Relaxed structures: MoBiF6

One point defect at a time was put into MoBiF6: Bi-on-Mo antisite; Bi vacancy; Mo-on-Bi antisite. The perfect cell has 32 atoms. Its lattice was held, and the atoms relaxed.

A neutral Bi-on-Mo antisite in MoBiF6 (R-3), 32-atom cell, spin-polarized, relaxed in r2SCAN:
{"group": "R3", "cell": {"a": 10.764, "c": 15.478}, "sites": [["Bi", "3a", 0, 0, 0.0009], ["Bi", "3a", 0, 0, 0.4743], ["Bi", "9b", 0.1688, 0.7932, 0.3264], ["F", "9b", 0.0159, 0.8126, 0.4065], ["F", "9b", 0.0212, 0.2084, 0.2495], ["F", "9b", 0.0289, 0.3384, 0.4207], ["F", "9b", 0.0343, 0.8548, 0.7616], ["F", "9b", 0.0435, 0.7033, 0.9159], ["F", "9b", 0.0505, 0.1641, 0.5737], ["F", "9b", 0.1598, 0.4876, 0.586], ["F", "9b", 0.1826, 0.1365, 0.0911], ["Mo", "9b", 0.0035, 0.4743, 0.5049]]}

A neutral Bi-on-Mo antisite in MoBiF6 (R-3), 32-atom cell, spin-polarized, relaxed in PBEsol:
{"group": "R3", "cell": {"a": 11.288, "c": 15.041}, "sites": [["Bi", "3a", 0, 0, 0.0029], ["Bi", "3a", 0, 0, 0.4758], ["Bi", "9b", 0.1707, 0.8084, 0.3276], ["F", "9b", 0.0049, 0.2066, 0.2519], ["F", "9b", 0.0153, 0.1516, 0.5737], ["F", "9b", 0.0189, 0.1749, 0.9184], ["F", "9b", 0.0224, 0.8283, 0.4094], ["F", "9b", 0.029, 0.8347, 0.757], ["F", "9b", 0.035, 0.3551, 0.4248], ["F", "9b", 0.0433, 0.6891, 0.911], ["F", "9b", 0.1815, 0.131, 0.0906], ["Mo", "9b", 0.0032, 0.4852, 0.5041]]}

A neutral Bi vacancy in MoBiF6 (R-3), 32-atom cell, spin-polarized, relaxed in r2SCAN:
{"group": "R-3", "cell": {"a": 10.764, "c": 15.478}, "sites": [["Bi", "9e", 0, 0.5, 0], ["F", "18f", 0.0073, 0.3575, 0.4213], ["F", "18f", 0.0086, 0.8526, 0.4202], ["F", "18f", 0.0093, 0.8275, 0.7558], ["F", "18f", 0.0186, 0.2003, 0.9047], ["Mo", "3b", 0, 0, 0.5], ["Mo", "9d", 0, 0.5, 0.5]]}

A neutral Bi vacancy in MoBiF6 (R-3), 32-atom cell, spin-polarized, relaxed in PBEsol:
{"group": "R-3", "cell": {"a": 11.288, "c": 15.041}, "sites": [["Bi", "9e", 0, 0.5, 0], ["F", "18f", 0.0071, 0.8111, 0.7588], ["F", "18f", 0.018, 0.3121, 0.7514], ["F", "18f", 0.0242, 0.8677, 0.4206], ["F", "18f", 0.0317, 0.1989, 0.9056], ["Mo", "3b", 0, 0, 0.5], ["Mo", "9d", 0, 0.5, 0.5]]}

A neutral Mo-on-Bi antisite in MoBiF6 (R-3), 32-atom cell, spin-polarized, relaxed in r2SCAN:
{"group": "R-3", "cell": {"a": 10.764, "c": 15.478}, "sites": [["Bi", "9e", 0, 0.5, 0], ["F", "18f", 0.0028, 0.6834, 0.2361], ["F", "18f", 0.0038, 0.8499, 0.4192], ["F", "18f", 0.0171, 0.8288, 0.7497], ["F", "18f", 0.037, 0.1714, 0.9205], ["Mo", "3a", 0, 0, 0], ["Mo", "3b", 0, 0, 0.5], ["Mo", "9d", 0, 0.5, 0.5]]}

A neutral Mo-on-Bi antisite in MoBiF6 (R-3), 32-atom cell, spin-polarized, relaxed in PBEsol:
{"group": "R-3", "cell": {"a": 11.288, "c": 15.041}, "sites": [["Bi", "9e", 0, 0.5, 0], ["F", "18f", 0.0031, 0.7, 0.2342], ["F", "18f", 0.0194, 0.8646, 0.4196], ["F", "18f", 0.0194, 0.8131, 0.7468], ["F", "18f", 0.0529, 0.1693, 0.9194], ["Mo", "3a", 0, 0, 0], ["Mo", "3b", 0, 0, 0.5], ["Mo", "9d", 0, 0.5, 0.5]]}
